Relaxed structures: HfZr2SnSe8

Sheets with different numbers of (100) layers were taken from layered HfZr2SnSe8, stacked as in the bulk. Indices refer to the conventional cell of the ordered crystal (C2/m). Each sheet stands free in vacuum, and its atoms and in-plane lattice relaxed.

HfZr2SnSe8 (C2/m), relaxed in r2SCAN+rVV10 (VASP):
{"group": "C2/m", "cell": {"a": 14.161, "b": 3.785, "c": 13.208, "beta": 118.38}, "sites": [["Hf", "2a", 0, 0, 0], ["Se", "4i", 0.1211, 0, 0.8956], ["Se", "4i", 0.1231, 0.5, 0.6488], ["Se", "4i", 0.128, 0.5, 0.1419], ["Se", "4i", 0.1305, 0, 0.3976], ["Sn", "2c", 0, 0, 0.5], ["Zr", "4i", 0.0093, 0.5, 0.25]]}

A sheet of HfZr2SnSe8 (C2/m), 1 layer, relaxed in PBE+D3(BJ) (GPAW):
12
Lattice="3.7589 0 0 0 13.0947 0 0 0 16.287" pbc="T T F"
Se 0 8.719 6.361
Se 1.879 12.167 6.469
Se 0 2.258 6.737
Se 1.879 5.327 6.654
Zr 1.879 9.89 7.844
Hf 0 0 8.143
Sn 0 6.547 8.143
Zr 1.879 3.204 8.443
Se 0 10.837 9.55
Se 1.879 7.768 9.633
Se 1.879 0.927 9.818
Se 0 4.376 9.926

A sheet of HfZr2SnSe8 (C2/m), 1 layer, relaxed in r2SCAN+rVV10 (VASP):
12
Lattice="3.7842 0 0 0 13.1937 0 0 0 16.287" pbc="T T F"
Se 0 8.781 6.416
Se 1.892 12.235 6.514
Se 0 2.249 6.733
Se 1.892 5.413 6.659
Zr 1.892 9.953 7.894
Hf 0 0 8.143
Sn 0 6.597 8.143
Zr 1.892 3.241 8.393
Se 1.892 7.781 9.628
Se 0 10.945 9.554
Se 1.892 0.959 9.773
Se 0 4.413 9.871

A sheet of HfZr2SnSe8 (C2/m), 2 layers, relaxed in PBE+D3(BJ) (GPAW):
24
Lattice="3.7479 0 0 0 13.0956 0 0 0 22.3373" pbc="T T F"
Se 0 8.767 6.422
Se 1.874 12.103 6.489
Se 0 2.185 6.608
Se 1.874 5.362 6.559
Zr 1.874 9.884 7.967
Sn 0 6.546 8.088
Hf 0 13.09 8.127
Zr 1.874 3.193 8.278
Se 1.874 7.704 9.65
Se 0 10.889 9.635
Se 1.874 0.981 9.765
Se 0 4.322 9.785
Se 1.874 5.426 12.552
Se 0 8.767 12.572
Se 0 2.045 12.687
Se 1.874 11.956 12.702
Zr 0 6.556 14.059
Sn 1.874 3.203 14.249
Hf 1.874 9.755 14.21
Zr 0 12.96 14.37
Se 1.874 7.564 15.729
Se 0 4.386 15.778
Se 0 10.741 15.848
Se 1.874 0.981 15.915

A sheet of HfZr2SnSe8 (C2/m), 2 layers, relaxed in r2SCAN+rVV10 (VASP):
24
Lattice="3.7833 0 0 0 13.1999 0 0 0 22.3373" pbc="T T F"
Se 0 8.809 6.359
Se 1.892 12.198 6.437
Se 1.892 5.436 6.501
Se 0 2.199 6.56
Zr 1.892 9.951 7.874
Sn 0 6.594 8.009
Hf 0 13.192 8.044
Zr 1.892 3.231 8.194
Se 1.892 7.736 9.541
Se 0 10.972 9.514
Se 1.892 0.99 9.649
Se 0 4.38 9.683
Se 1.892 5.446 12.655
Se 0 8.837 12.688
Se 0 2.091 12.797
Se 1.892 12.054 12.823
Zr 0 6.596 14.144
Sn 1.892 3.233 14.328
Hf 1.892 9.834 14.293
Zr 0 13.076 14.463
Se 0 4.391 15.836
Se 1.892 7.628 15.777
Se 0 10.828 15.901
Se 1.892 1.017 15.978
